Relaxed structures: InGa6P3Sb4

One point defect at a time was put into InGa6P3Sb4: In-on-P antisite (site 2 of 3); P-on-Ga antisite (site 3 of 6); In interstitial. The perfect cell has 42 atoms. Its lattice was held, and the atoms relaxed.

InGa6P3Sb4 (Cm), relaxed in r2SCAN:
{"group": "Cm", "cell": {"a": 7.228, "b": 4.173, "c": 24.143, "beta": 95.73}, "sites": [["Ga", "2a", 0.0709, 0.5, 0.7127], ["Ga", "2a", 0.1375, 0, 0.413], ["Ga", "2a", 0.2205, 0.5, 0.1613], ["Ga", "2a", 0.2878, 0, 0.8633], ["Ga", "2a", 0.3543, 0.5, 0.5629], ["Ga", "2a", 0.4288, 0, 0.2867], ["In", "2a", 0.499, 0.5, 0.9968], ["P", "2a", 0.1049, 0, 0.315], ["P", "2a", 0.396, 0, 0.1877], ["P", "2a", 0.4638, 0.5, 0.8913], ["Sb", "2a", 0.0344, 0.5, 0.6029], ["Sb", "2a", 0.1835, 0.5, 0.0504], ["Sb", "2a", 0.251, 0, 0.7527], ["Sb", "2a", 0.3176, 0.5, 0.4532]]}

InGa6P3Sb4 (Cm), relaxed in PBEsol:
{"group": "Cm", "cell": {"a": 7.199, "b": 4.156, "c": 24.069, "beta": 95.72}, "sites": [["Ga", "2a", 0.0711, 0.5, 0.713], ["Ga", "2a", 0.1372, 0, 0.4119], ["Ga", "2a", 0.2205, 0.5, 0.1617], ["Ga", "2a", 0.288, 0, 0.8643], ["Ga", "2a", 0.3541, 0.5, 0.5624], ["Ga", "2a", 0.4289, 0, 0.287], ["In", "2a", 0.499, 0.5, 0.9966], ["P", "2a", 0.1046, 0, 0.314], ["P", "2a", 0.3959, 0, 0.1877], ["P", "2a", 0.4637, 0.5, 0.8911], ["Sb", "2a", 0.0345, 0.5, 0.6033], ["Sb", "2a", 0.1837, 0.5, 0.0505], ["Sb", "2a", 0.2513, 0, 0.7535], ["Sb", "2a", 0.3176, 0.5, 0.453]]}

A neutral In-on-P antisite (site 2 of 3) in InGa6P3Sb4 (Cm), 42-atom cell, relaxed in r2SCAN:
42
Lattice="-6.2599 -3.6141 0 6.2599 -3.6141 0 2.0866 1.2047 24.0228" pbc="T T T"
In -2.087 -3.618 0.079
In 2.083 -3.613 0.079
In -0.01 -0.006 0.134
P -2.086 -3.616 2.623
P 2.086 -3.613 2.623
P -0.004 -0.002 2.662
Ga -4.169 -2.407 3.277
Ga -0.002 -2.417 3.283
Ga 4.166 -2.407 3.283
Sb -4.166 -2.405 5.933
Sb 0.003 -2.411 5.945
Sb 4.173 -2.406 5.945
Ga 0.006 -4.823 6.888
Ga -2.083 -1.203 6.891
Ga 2.087 -1.197 6.888
Sb 0.026 -4.827 9.527
Sb -2.093 -1.208 9.53
Sb 2.093 -1.178 9.527
Ga -2.06 -3.621 10.478
Ga 2.094 -3.588 10.478
Ga -0.008 -0.005 10.491
Sb -2.026 -3.637 13.112
Sb 2.097 -3.55 13.112
Sb -0.03 -0.017 13.13
Ga -4.15 -2.396 13.857
Ga 0.01 -2.406 14.173
Ga 4.181 -2.403 14.173
In -4.183 -2.415 16.526
P -0.004 -2.414 16.51
P 4.167 -2.411 16.51
Ga -0.129 -4.752 17.115
Ga 2.08 -1.35 17.115
Ga -1.967 -1.136 17.1
P -0.033 -4.812 19.519
P -2.083 -1.203 19.509
P 2.076 -1.236 19.519
Ga -2.107 -3.618 20.146
Ga 2.074 -3.63 20.146
Ga -0.006 -0.004 20.142
Sb -2.11 -3.601 22.829
Sb 2.086 -3.641 22.829
Sb 0.009 0.005 22.826

A neutral In-on-P antisite (site 2 of 3) in InGa6P3Sb4 (Cm), 42-atom cell, relaxed in PBEsol:
42
Lattice="-6.2344 -3.5994 0 6.2344 -3.5994 0 2.0781 1.1998 23.9489" pbc="T T T"
In -2.076 -3.603 0.076
In 2.076 -3.596 0.076
In -0.009 -0.005 0.142
P -2.078 -3.601 2.61
P 2.077 -3.598 2.61
P -0.004 -0.002 2.658
Ga -4.151 -2.397 3.252
Ga -0.002 -2.409 3.259
Ga 4.147 -2.397 3.259
Sb -4.149 -2.396 5.903
Sb 0.002 -2.402 5.915
Sb 4.155 -2.397 5.915
Ga 0.006 -4.804 6.865
Ga -2.075 -1.198 6.868
Ga 2.077 -1.192 6.865
Sb 0.027 -4.81 9.494
Sb -2.086 -1.204 9.498
Sb 2.083 -1.172 9.494
Ga -2.052 -3.607 10.453
Ga 2.084 -3.573 10.453
Ga -0.011 -0.006 10.467
Sb -2.019 -3.623 13.078
Sb 2.088 -3.537 13.078
Sb -0.029 -0.017 13.096
Ga -4.134 -2.387 13.852
Ga 0.009 -2.396 14.143
Ga 4.164 -2.394 14.143
In -4.166 -2.405 16.5
P -0.004 -2.403 16.476
P 4.151 -2.401 16.476
Ga -1.958 -1.131 17.047
Ga -0.129 -4.731 17.061
Ga 2.073 -1.346 17.061
P -0.031 -4.793 19.461
P -2.075 -1.198 19.452
P 2.068 -1.23 19.461
Ga -2.098 -3.602 20.072
Ga 2.066 -3.616 20.072
Ga -0.005 -0.003 20.066
Sb -2.103 -3.582 22.748
Sb 2.081 -3.63 22.748
Sb 0.014 0.008 22.744

A neutral P-on-Ga antisite (site 3 of 6) in InGa6P3Sb4 (Cm), 42-atom cell, spin-polarized, relaxed in r2SCAN:
42
Lattice="-6.2599 -3.6141 0 6.2599 -3.6141 0 2.0866 1.2047 24.0228" pbc="T T T"
In -6.253 -3.61 0.049
In -2.08 -3.61 0.051
In 2.093 -3.611 0.051
P -2.091 -3.617 2.595
P 2.082 -3.617 2.595
P -0.007 -0.004 2.593
Ga -4.183 -2.415 3.233
Ga -0.005 -2.413 3.236
Ga 4.168 -2.412 3.236
Sb -4.192 -2.42 5.906
Sb -0.01 -2.416 5.909
Sb 4.163 -2.415 5.909
Ga -2.106 -1.216 6.845
Ga -0.013 -4.823 6.866
Ga 2.076 -1.214 6.866
Sb -0.028 -4.825 9.524
Sb -2.116 -1.221 9.497
Sb 2.067 -1.226 9.524
Ga -0.028 -0.016 10.443
Ga -2.121 -3.616 10.481
Ga 2.068 -3.643 10.481
Sb -2.097 -3.615 13.14
Sb 2.081 -3.623 13.14
Sb -0.024 -0.014 13.085
P -4.185 -2.416 14.214
Ga -0.007 -2.402 14.159
Ga 4.176 -2.419 14.159
P -4.133 -2.386 16.542
P 0.024 -2.391 16.496
P 4.201 -2.397 16.496
Ga 0.008 -4.791 17.17
Ga -2.035 -1.175 17.182
Ga 2.115 -1.211 17.17
P 0.022 -4.811 19.53
P -2.07 -1.195 19.539
P 2.104 -1.19 19.53
Ga -2.068 -3.605 20.182
Ga 2.103 -3.603 20.182
Ga 0.018 0.01 20.183
Sb -2.078 -3.611 22.824
Sb 2.094 -3.608 22.824
Sb 0.008 0.004 22.824

A neutral P-on-Ga antisite (site 3 of 6) in InGa6P3Sb4 (Cm), 42-atom cell, spin-polarized, relaxed in PBEsol:
42
Lattice="-6.2344 -3.5994 0 6.2344 -3.5994 0 2.0781 1.1998 23.9489" pbc="T T T"
In -2.074 -3.593 0.078
In 2.086 -3.599 0.078
In 0.003 0.002 0.079
P -2.08 -3.596 2.602
P 2.08 -3.603 2.602
P -0.002 -0.001 2.603
Ga -4.152 -2.397 3.231
Ga 0.005 -2.397 3.231
Ga 4.161 -2.397 3.231
Sb -4.167 -2.406 5.885
Sb -0.005 -2.402 5.887
Sb 4.152 -2.403 5.887
Ga -0.006 -4.8 6.847
Ga -2.089 -1.206 6.834
Ga 2.075 -1.205 6.847
Sb -0.024 -4.798 9.492
Sb -2.09 -1.207 9.476
Sb 2.068 -1.221 9.492
Ga -0.008 -0.004 10.424
Ga -2.107 -3.594 10.452
Ga 2.069 -3.627 10.452
Sb -2.093 -3.6 13.097
Sb 2.07 -3.612 13.097
Sb -0.01 -0.006 13.059
Ga -0.011 -2.393 14.118
Ga 4.156 -2.412 14.118
P -4.159 -2.401 14.17
P -4.132 -2.386 16.5
P 0.011 -2.389 16.452
P 4.172 -2.395 16.452
Ga -0.003 -4.779 17.102
Ga -2.041 -1.178 17.11
Ga 2.094 -1.212 17.102
P 0.009 -4.796 19.463
P -2.08 -1.201 19.468
P 2.085 -1.193 19.463
Ga -2.069 -3.596 20.089
Ga 2.085 -3.593 20.089
Ga 0.006 0.003 20.085
Sb -2.073 -3.598 22.742
Sb 2.082 -3.596 22.742
Sb 0.006 0.004 22.736
